Relaxed structures: Mg3Cd2ZnSe6

In Mg3Cd2ZnSe6, one Se atom in 24 (next to 1 Mg and 3 Zn) was replaced by Cl, As or Bi. All runs used one cell of 48 atoms, in which the atoms and the lattice relaxed.

Mg3Cd2ZnSe6 (P3m1), relaxed in r2SCAN:
{"group": "P3m1", "cell": {"a": 4.219, "c": 20.671}, "sites": [["Cd", "1b", "1/3", "2/3", 0.1689], ["Cd", "1c", "2/3", "1/3", 0.9933], ["Mg", "1b", "1/3", "2/3", 0.5062], ["Mg", "1b", "1/3", "2/3", 0.8252], ["Mg", "1c", "2/3", "1/3", 0.3412], ["Se", "1b", "1/3", "2/3", 0.0407], ["Se", "1b", "1/3", "2/3", 0.3815], ["Se", "1b", "1/3", "2/3", 0.6999], ["Se", "1c", "2/3", "1/3", 0.2165], ["Se", "1c", "2/3", "1/3", 0.5456], ["Se", "1c", "2/3", "1/3", 0.8649], ["Zn", "1c", "2/3", "1/3", 0.6645]]}

Mg3Cd2ZnSe6 (P3m1), relaxed in r2SCAN+D3(BJ):
{"group": "P3m1", "cell": {"a": 4.195, "c": 20.568}, "sites": [["Cd", "1a", 0, 0, 0.1688], ["Cd", "1c", "2/3", "1/3", 0.993], ["Mg", "1a", 0, 0, 0.5062], ["Mg", "1a", 0, 0, 0.825], ["Mg", "1c", "2/3", "1/3", 0.3413], ["Se", "1a", 0, 0, 0.0408], ["Se", "1a", 0, 0, 0.3816], ["Se", "1a", 0, 0, 0.6999], ["Se", "1c", "2/3", "1/3", 0.2167], ["Se", "1c", "2/3", "1/3", 0.5456], ["Se", "1c", "2/3", "1/3", 0.8648], ["Zn", "1c", "2/3", "1/3", 0.6646]]}

Cl substituting for Se (next to 1 Mg and 3 Zn) in Mg3Cd2ZnSe6 (P3m1), 1 in 24, spin-polarized, relaxed in r2SCAN:
{"group": "P3m1", "cell": {"a": 8.5, "c": 20.597}, "sites": [["Cd", "1a", 0, 0, 0.8307], ["Cd", "1b", "1/3", "2/3", 0.0047], ["Cd", "3d", 0.3321, 0.1661, 0.0063], ["Cd", "3d", 0.5001, 0.0002, 0.8311], ["Cl", "1a", 0, 0, 0.296], ["Mg", "1a", 0, 0, 0.176], ["Mg", "1a", 0, 0, 0.4936], ["Mg", "1b", "1/3", "2/3", 0.6594], ["Mg", "3d", 0.0007, 0.5003, 0.1726], ["Mg", "3d", 0.3332, 0.1666, 0.6593], ["Mg", "3d", 0.5001, 0.0001, 0.4945], ["Se", "1a", 0, 0, 0.6182], ["Se", "1a", 0, 0, 0.9597], ["Se", "1b", "1/3", "2/3", 0.1348], ["Se", "1b", "1/3", "2/3", 0.456], ["Se", "1b", "1/3", "2/3", 0.7843], ["Se", "3d", 0.0039, 0.5019, 0.2991], ["Se", "3d", 0.3312, 0.1656, 0.1367], ["Se", "3d", 0.3328, 0.1664, 0.4537], ["Se", "3d", 0.3334, 0.1667, 0.784], ["Se", "3d", 0.5001, 0.0002, 0.619], ["Se", "3d", 0.5006, 0.0011, 0.9602], ["Zn", "1b", "1/3", "2/3", 0.3372], ["Zn", "3d", 0.3633, 0.1816, 0.3356]]}

Cl substituting for Se (next to 1 Mg and 3 Zn) in Mg3Cd2ZnSe6 (P3m1), 1 in 24, spin-polarized, relaxed in PBEsol:
{"group": "P3m1", "cell": {"a": 8.463, "c": 20.47}, "sites": [["Cd", "1a", 0, 0, 0.8309], ["Cd", "1b", "1/3", "2/3", 0.004], ["Cd", "3d", 0.3317, 0.1659, 0.0059], ["Cd", "3d", 0.5001, 0.0002, 0.8317], ["Cl", "1a", 0, 0, 0.2974], ["Mg", "1a", 0, 0, 0.1765], ["Mg", "1a", 0, 0, 0.4937], ["Mg", "1b", "1/3", "2/3", 0.66], ["Mg", "3d", 0.0006, 0.5003, 0.1718], ["Mg", "3d", 0.3334, 0.1667, 0.66], ["Mg", "3d", 0.5002, 0.0004, 0.4942], ["Se", "1a", 0, 0, 0.6188], ["Se", "1a", 0, 0, 0.9597], ["Se", "1b", "1/3", "2/3", 0.1336], ["Se", "1b", "1/3", "2/3", 0.4555], ["Se", "1b", "1/3", "2/3", 0.7858], ["Se", "3d", 0.0043, 0.5021, 0.2989], ["Se", "3d", 0.3305, 0.1653, 0.1357], ["Se", "3d", 0.3325, 0.1662, 0.4531], ["Se", "3d", 0.3336, 0.1668, 0.7855], ["Se", "3d", 0.5001, 0.0002, 0.6193], ["Se", "3d", 0.5007, 0.0014, 0.9605], ["Zn", "1b", "1/3", "2/3", 0.3367], ["Zn", "3d", 0.362, 0.181, 0.3348]]}

Cl substituting for Se (next to 1 Mg and 3 Zn) in Mg3Cd2ZnSe6 (P3m1), 1 in 24, spin-polarized, relaxed in r2SCAN+D3(BJ):
{"group": "P3m1", "cell": {"a": 8.448, "c": 20.488}, "sites": [["Cd", "1a", 0, 0, 0.8307], ["Cd", "1b", "1/3", "2/3", 0.0048], ["Cd", "3d", 0.3319, 0.166, 0.0067], ["Cd", "3d", 0.5001, 0.0002, 0.8312], ["Cl", "1a", 0, 0, 0.2968], ["Mg", "1a", 0, 0, 0.1766], ["Mg", "1a", 0, 0, 0.4937], ["Mg", "1b", "1/3", "2/3", 0.6592], ["Mg", "3d", 0.0008, 0.5004, 0.1727], ["Mg", "3d", 0.3333, 0.1667, 0.6591], ["Mg", "3d", 0.5002, 0.0004, 0.4943], ["Se", "1a", 0, 0, 0.6182], ["Se", "1a", 0, 0, 0.9596], ["Se", "1b", "1/3", "2/3", 0.1348], ["Se", "1b", "1/3", "2/3", 0.4559], ["Se", "1b", "1/3", "2/3", 0.7841], ["Se", "3d", 0.004, 0.502, 0.2991], ["Se", "3d", 0.331, 0.1655, 0.137], ["Se", "3d", 0.3325, 0.1663, 0.4536], ["Se", "3d", 0.3335, 0.1667, 0.7838], ["Se", "3d", 0.5001, 0.0002, 0.6188], ["Se", "3d", 0.5007, 0.0014, 0.9602], ["Zn", "1b", "1/3", "2/3", 0.3371], ["Zn", "3d", 0.3604, 0.1802, 0.3351]]}

As substituting for Se (next to 1 Mg and 3 Zn) in Mg3Cd2ZnSe6 (P3m1), 1 in 24, spin-polarized, relaxed in r2SCAN:
{"group": "P3m1", "cell": {"a": 8.464, "c": 20.582}, "sites": [["As", "1a", 0, 0, 0.3061], ["Cd", "1a", 0, 0, 0.8307], ["Cd", "1b", "1/3", "2/3", 0.0068], ["Cd", "3d", 0.0002, 0.5001, 0.8307], ["Cd", "3d", 0.3337, 0.1669, 0.0066], ["Mg", "1a", 0, 0, 0.1701], ["Mg", "1a", 0, 0, 0.4946], ["Mg", "1b", "1/3", "2/3", 0.6577], ["Mg", "3d", 0.0019, 0.501, 0.1766], ["Mg", "3d", 0.334, 0.167, 0.6583], ["Mg", "3d", 0.5002, 0.0003, 0.4926], ["Se", "1a", 0, 0, 0.6197], ["Se", "1a", 0, 0, 0.9599], ["Se", "1b", "1/3", "2/3", 0.1354], ["Se", "1b", "1/3", "2/3", 0.4548], ["Se", "1b", "1/3", "2/3", 0.7834], ["Se", "3d", 0.0001, 0.5001, 0.9597], ["Se", "3d", 0.3321, 0.166, 0.4543], ["Se", "3d", 0.3334, 0.1667, 0.7838], ["Se", "3d", 0.3347, 0.1674, 0.1359], ["Se", "3d", 0.5001, 0.0003, 0.6183], ["Se", "3d", 0.5002, 0.0004, 0.3011], ["Zn", "1b", "1/3", "2/3", 0.3352], ["Zn", "3d", 0.3289, 0.1645, 0.333]]}

As substituting for Se (next to 1 Mg and 3 Zn) in Mg3Cd2ZnSe6 (P3m1), 1 in 24, spin-polarized, relaxed in r2SCAN+D3(BJ):
{"group": "P3m1", "cell": {"a": 8.415, "c": 20.471}, "sites": [["As", "1a", 0, 0, 0.3061], ["Cd", "1a", 0, 0, 0.8308], ["Cd", "1b", "1/3", "2/3", 0.0069], ["Cd", "3d", 0.0002, 0.5001, 0.8307], ["Cd", "3d", 0.3337, 0.1668, 0.0069], ["Mg", "1a", 0, 0, 0.1707], ["Mg", "1a", 0, 0, 0.4944], ["Mg", "1b", "1/3", "2/3", 0.6575], ["Mg", "3d", 0.0019, 0.5009, 0.1767], ["Mg", "3d", 0.334, 0.167, 0.6581], ["Mg", "3d", 0.5002, 0.0004, 0.4925], ["Se", "1a", 0, 0, 0.6195], ["Se", "1a", 0, 0, 0.9599], ["Se", "1b", "1/3", "2/3", 0.1356], ["Se", "1b", "1/3", "2/3", 0.4549], ["Se", "1b", "1/3", "2/3", 0.7832], ["Se", "3d", 0.0001, 0.5, 0.9596], ["Se", "3d", 0.3321, 0.1661, 0.4542], ["Se", "3d", 0.3334, 0.1667, 0.7836], ["Se", "3d", 0.3347, 0.1673, 0.1362], ["Se", "3d", 0.5001, 0.0003, 0.6182], ["Se", "3d", 0.5002, 0.0005, 0.3012], ["Zn", "1b", "1/3", "2/3", 0.3351], ["Zn", "3d", 0.3291, 0.1645, 0.3328]]}

Bi substituting for Se (next to 1 Mg and 3 Zn) in Mg3Cd2ZnSe6 (P3m1), 1 in 24, spin-polarized, relaxed in r2SCAN:
{"group": "P3m1", "cell": {"a": 8.46, "c": 20.843}, "sites": [["Bi", "1a", 0, 0, 0.2925], ["Cd", "1a", 0, 0, 0.8329], ["Cd", "1b", "1/3", "2/3", 0.0079], ["Cd", "3d", 0.3393, 0.1696, 0.003], ["Cd", "3d", 0.5, 0.0001, 0.8296], ["Mg", "1a", 0, 0, 0.1573], ["Mg", "1a", 0, 0, 0.4937], ["Mg", "1b", "1/3", "2/3", 0.6605], ["Mg", "3d", 0.0018, 0.5009, 0.4978], ["Mg", "3d", 0.3316, 0.1658, 0.6599], ["Mg", "3d", 0.5007, 0.0014, 0.1747], ["Se", "1a", 0, 0, 0.6183], ["Se", "1a", 0, 0, 0.9601], ["Se", "1b", "1/3", "2/3", 0.1356], ["Se", "1b", "1/3", "2/3", 0.4558], ["Se", "1b", "1/3", "2/3", 0.7835], ["Se", "3d", 0.0005, 0.5003, 0.6211], ["Se", "3d", 0.0042, 0.5021, 0.9568], ["Se", "3d", 0.3314, 0.1657, 0.7837], ["Se", "3d", 0.3379, 0.169, 0.4586], ["Se", "3d", 0.3415, 0.1707, 0.1301], ["Se", "3d", 0.5, 0.0001, 0.3008], ["Zn", "1b", "1/3", "2/3", 0.3375], ["Zn", "3d", 0.3466, 0.1733, 0.341]]}

Bi substituting for Se (next to 1 Mg and 3 Zn) in Mg3Cd2ZnSe6 (P3m1), 1 in 24, spin-polarized, relaxed in PBEsol:
{"group": "P3m1", "cell": {"a": 8.422, "c": 20.724}, "sites": [["Bi", "1a", 0, 0, 0.2916], ["Cd", "1a", 0, 0, 0.834], ["Cd", "1b", "1/3", "2/3", 0.0073], ["Cd", "3d", 0.3398, 0.1699, 0.0026], ["Cd", "3d", 0.5001, 0.0003, 0.83], ["Mg", "1a", 0, 0, 0.1557], ["Mg", "1a", 0, 0, 0.4926], ["Mg", "1b", "1/3", "2/3", 0.6613], ["Mg", "3d", 0.0022, 0.5011, 0.4979], ["Mg", "3d", 0.3308, 0.1654, 0.6605], ["Mg", "3d", 0.5005, 0.0009, 0.1745], ["Se", "1a", 0, 0, 0.6178], ["Se", "1a", 0, 0, 0.9608], ["Se", "1b", "1/3", "2/3", 0.1346], ["Se", "1b", "1/3", "2/3", 0.4553], ["Se", "1b", "1/3", "2/3", 0.7849], ["Se", "3d", 0.0002, 0.5001, 0.301], ["Se", "3d", 0.0004, 0.5002, 0.6217], ["Se", "3d", 0.0043, 0.5021, 0.9569], ["Se", "3d", 0.3309, 0.1655, 0.7851], ["Se", "3d", 0.3385, 0.1692, 0.4581], ["Se", "3d", 0.3424, 0.1712, 0.1293], ["Zn", "1b", "1/3", "2/3", 0.337], ["Zn", "3d", 0.3462, 0.1731, 0.3404]]}

Bi substituting for Se (next to 1 Mg and 3 Zn) in Mg3Cd2ZnSe6 (P3m1), 1 in 24, spin-polarized, relaxed in r2SCAN+D3(BJ):
{"group": "P3m1", "cell": {"a": 8.411, "c": 20.739}, "sites": [["Bi", "1a", 0, 0, 0.2921], ["Cd", "1a", 0, 0, 0.8334], ["Cd", "1b", "1/3", "2/3", 0.0085], ["Cd", "3d", 0.3399, 0.1699, 0.0032], ["Cd", "3d", 0.5001, 0.0002, 0.8296], ["Mg", "1a", 0, 0, 0.157], ["Mg", "1a", 0, 0, 0.4934], ["Mg", "1b", "1/3", "2/3", 0.6604], ["Mg", "3d", 0.002, 0.501, 0.4978], ["Mg", "3d", 0.3313, 0.1656, 0.6597], ["Mg", "3d", 0.5007, 0.0015, 0.175], ["Se", "1a", 0, 0, 0.6179], ["Se", "1a", 0, 0, 0.9604], ["Se", "1b", "1/3", "2/3", 0.1361], ["Se", "1b", "1/3", "2/3", 0.4557], ["Se", "1b", "1/3", "2/3", 0.7833], ["Se", "3d", 0.0004, 0.5002, 0.6211], ["Se", "3d", 0.0047, 0.5023, 0.9566], ["Se", "3d", 0.3311, 0.1655, 0.7835], ["Se", "3d", 0.338, 0.169, 0.4586], ["Se", "3d", 0.3418, 0.1709, 0.1303], ["Se", "3d", 0.5, 0.0001, 0.3008], ["Zn", "1b", "1/3", "2/3", 0.3374], ["Zn", "3d", 0.3463, 0.1732, 0.3409]]}
